Relaxed structures: Cu2GaAlO4

One point defect at a time was put into strained Cu2GaAlO4: Cu vacancy; Cu-on-Ga antisite. The perfect cell has 32 atoms. Its lattice was held, and the atoms relaxed.

A neutral Cu vacancy in Cu2GaAlO4 (P-3m1), under -1.2% of biaxial strain in the (0001) plane, 32-atom cell, spin-polarized, relaxed in PBEsol (VASP):
{"group": "P3m1", "cell": {"a": 5.753, "c": 11.42}, "sites": [["Al", "1c", "2/3", "1/3", 0.0003], ["Al", "3d", 0.1635, 0.327, 0.997], ["Cu", "1b", "1/3", "2/3", 0.2465], ["Cu", "3d", 0.3392, 0.1696, 0.2462], ["Cu", "3d", 0.5016, 0.0031, 0.7537], ["Ga", "1c", "2/3", "1/3", 0.4991], ["Ga", "3d", 0.1641, 0.3282, 0.503], ["O", "1a", 0, 0, 0.5887], ["O", "1a", 0, 0, 0.9199], ["O", "1b", "1/3", "2/3", 0.0833], ["O", "1b", "1/3", "2/3", 0.4095], ["O", "3d", 0.3367, 0.1683, 0.4063], ["O", "3d", 0.3379, 0.1689, 0.0856], ["O", "3d", 0.5007, 0.0013, 0.9149], ["O", "3d", 0.5009, 0.0018, 0.593]]}
